Relaxed structures: Nb3Mo3Al2

Biaxial strain was applied to Nb3Mo3Al2 in the (0001) plane. Positive strain is tensile. Indices refer to the conventional cell of the ordered crystal (R32). On the cubic axes of the simpler crystal in which Nb and Mo aren't told apart, (0001) is of the type {111}. The atoms and the rest of the lattice relaxed, so that the only stress is the imposed one.

Nb3Mo3Al2 (R32), relaxed in PBEsol (VASP):
{"group": "R32", "cell": {"a": 7.122, "c": 8.688}, "sites": [["Al", "6c", 0, 0, 0.2475], ["Mo", "9d", 0, 0.2504, 0], ["Nb", "9e", 0, 0.7476, 0.5]]}

Nb3Mo3Al2 (R32), relaxed in revPBE (GPAW):
{"group": "R32", "cell": {"a": 7.216, "c": 8.802}, "sites": [["Al", "6c", 0, 0, 0.2475], ["Mo", "9d", 0, 0.2508, 0], ["Nb", "9e", 0, 0.7476, 0.5]]}

Nb3Mo3Al2 (R32), relaxed in PBE (CP2K):
{"group": "R32", "cell": {"a": 7.216, "c": 8.796}, "sites": [["Al", "6c", 0, 0, 0.2482], ["Mo", "9d", 0, 0.2505, 0], ["Nb", "9e", 0, 0.7471, 0.5]]}

Nb3Mo3Al2 (R32), -2% biaxial strain in the (0001) plane, relaxed in PBEsol (VASP):
{"group": "R32", "cell": {"a": 6.98, "c": 8.857}, "sites": [["Al", "6c", 0, 0, 0.2484], ["Mo", "9d", 0, 0.248, 0], ["Nb", "9e", 0, 0.7497, 0.5]]}

Nb3Mo3Al2 (R32), -2% biaxial strain in the (0001) plane, relaxed in revPBE (GPAW):
{"group": "R32", "cell": {"a": 7.072, "c": 8.974}, "sites": [["Al", "6c", 0, 0, 0.2486], ["Mo", "9d", 0, 0.2479, 0], ["Nb", "9e", 0, 0.7498, 0.5]]}

Nb3Mo3Al2 (R32), -2% biaxial strain in the (0001) plane, relaxed in PBE (CP2K):
{"group": "R32", "cell": {"a": 7.071, "c": 8.976}, "sites": [["Al", "6c", 0, 0, 0.2494], ["Mo", "9d", 0, 0.2474, 0], ["Nb", "9e", 0, 0.7493, 0.5]]}

Nb3Mo3Al2 (R32), -1% biaxial strain in the (0001) plane, relaxed in PBEsol (VASP):
{"group": "R32", "cell": {"a": 7.051, "c": 8.771}, "sites": [["Al", "6c", 0, 0, 0.2479], ["Mo", "9d", 0, 0.2492, 0], ["Nb", "9e", 0, 0.7487, 0.5]]}

Nb3Mo3Al2 (R32), -1% biaxial strain in the (0001) plane, relaxed in revPBE (GPAW):
{"group": "R32", "cell": {"a": 7.144, "c": 8.887}, "sites": [["Al", "6c", 0, 0, 0.248], ["Mo", "9d", 0, 0.2493, 0], ["Nb", "9e", 0, 0.7487, 0.5]]}

Nb3Mo3Al2 (R32), -1% biaxial strain in the (0001) plane, relaxed in PBE (CP2K):
{"group": "R32", "cell": {"a": 7.143, "c": 8.884}, "sites": [["Al", "6c", 0, 0, 0.2488], ["Mo", "9d", 0, 0.249, 0], ["Nb", "9e", 0, 0.7482, 0.5]]}

Nb3Mo3Al2 (R32), +1% biaxial strain in the (0001) plane, relaxed in PBEsol (VASP):
{"group": "R32", "cell": {"a": 7.193, "c": 8.605}, "sites": [["Al", "6c", 0, 0, 0.247], ["Mo", "9d", 0, 0.2517, 0], ["Nb", "9e", 0, 0.7465, 0.5]]}

Nb3Mo3Al2 (R32), +1% biaxial strain in the (0001) plane, relaxed in revPBE (GPAW):
{"group": "R32", "cell": {"a": 7.288, "c": 8.719}, "sites": [["Al", "6c", 0, 0, 0.247], ["Mo", "9d", 0, 0.2522, 0], ["Nb", "9e", 0, 0.7464, 0.5]]}

Nb3Mo3Al2 (R32), +1% biaxial strain in the (0001) plane, relaxed in PBE (CP2K):
{"group": "R32", "cell": {"a": 7.287, "c": 8.711}, "sites": [["Al", "6c", 0, 0, 0.2476], ["Mo", "9d", 0, 0.2519, 0], ["Nb", "9e", 0, 0.746, 0.5]]}

Nb3Mo3Al2 (R32), +2% biaxial strain in the (0001) plane, relaxed in PBEsol (VASP):
{"group": "R32", "cell": {"a": 7.264, "c": 8.525}, "sites": [["Al", "6c", 0, 0, 0.2465], ["Mo", "9d", 0, 0.253, 0], ["Nb", "9e", 0, 0.7454, 0.5]]}

Nb3Mo3Al2 (R32), +2% biaxial strain in the (0001) plane, relaxed in revPBE (GPAW):
{"group": "R32", "cell": {"a": 7.36, "c": 8.638}, "sites": [["Al", "6c", 0, 0, 0.2465], ["Mo", "9d", 0, 0.2535, 0], ["Nb", "9e", 0, 0.7453, 0.5]]}

Nb3Mo3Al2 (R32), +2% biaxial strain in the (0001) plane, relaxed in PBE (CP2K):
{"group": "R32", "cell": {"a": 7.359, "c": 8.626}, "sites": [["Al", "6c", 0, 0, 0.2471], ["Mo", "9d", 0, 0.2533, 0], ["Nb", "9e", 0, 0.7449, 0.5]]}

Nb3Mo3Al2 (R32), +2% biaxial strain in the (0001) plane, other dimensions held, relaxed in PBEsol (VASP):
{"group": "R32", "cell": {"a": 7.264, "c": 8.686}, "sites": [["Al", "6c", 0, 0, 0.2469], ["Mo", "9d", 0, 0.2521, 0], ["Nb", "9e", 0, 0.7461, 0.5]]}

Nb3Mo3Al2 (R32), +2% biaxial strain in the (0001) plane, other dimensions held, relaxed in revPBE (GPAW):
{"group": "R32", "cell": {"a": 7.36, "c": 8.802}, "sites": [["Al", "6c", 0, 0, 0.2468], ["Mo", "9d", 0, 0.2526, 0], ["Nb", "9e", 0, 0.746, 0.5]]}

Nb3Mo3Al2 (R32), +2% biaxial strain in the (0001) plane, other dimensions held, relaxed in PBE (CP2K):
{"group": "R32", "cell": {"a": 7.359, "c": 8.796}, "sites": [["Al", "6c", 0, 0, 0.2475], ["Mo", "9d", 0, 0.2524, 0], ["Nb", "9e", 0, 0.7456, 0.5]]}
